Computed properties of Zr3Mn2Cu (Cmmm)

This crystal was derived from Zr3Fe2Cu (Cmmm) by replacing Fe by Mn.

r2SCAN: meta-GGA DFT (VASP), gave the structure
PBEsol: plane-wave DFT (GPAW), relaxed for itself
PET-OMat-S: machine-learned potential, relaxed for itself

Computing times, on virtual CPUs of a shared Intel Xeon server
Method | k-points | One run
r2SCAN (VASP) | 9×9×12 | not given
PBEsol (GPAW) | 9×9×12 | 3.1 min on 8 CPUs
PET-OMat-S | n/a | under 1 s on 1 CPU
One run is the wall time to compute the 6-atom cell from scratch, at fixed geometry with those k-points, plus any analysis of its bands, orbitals and charges, which differs between methods.

The properties listed below are for a state with no moment on Mn. The formation energy's elemental references include antiferromagnetic fcc Mn. The density of states is a broadened average over interpolated bands, and can be 20% or more from the value at the Fermi level itself. A review of the runs doubts the formation energy from r2SCAN (VASP), as a missing or small moment may come from starting with too little spin, or none.

Property | Method and value
Formation energy (eV/atom) | r2SCAN gives 0.045, PBEsol gives −0.091, PET-OMat-S gives −0.104
Volume per atom (Å³) | r2SCAN gives 16.43, PBEsol gives 15.92, PET-OMat-S gives 16.61
Bulk modulus (GPa) | PET-OMat-S gives 120
Density of states at E_F (states/eV per atom) | r2SCAN gives 0.79, PBEsol gives 1.00

It has no band gap in r2SCAN, and the states at the Fermi level are mainly Mn d and Zr d.

At 0 K, PET-OMat-S finds no imaginary vibration in a supercell of 24 atoms. In r2SCAN it is unstable against its elements.

The crystal is orthorhombic (Cmmm). Its primitive cell in POSCAR format:
Zr3Mn2Cu
1.0
5.5992 4.2926 0
-7.0552 0.0403 0
0 0 3.231
Mn Cu Zr
2 1 3
Direct
0.835 0.165 0.5
0.165 0.835 0.5
0.5 0.5 0.5
0 0 0
0.6728 0.3272 0
0.3272 0.6728 0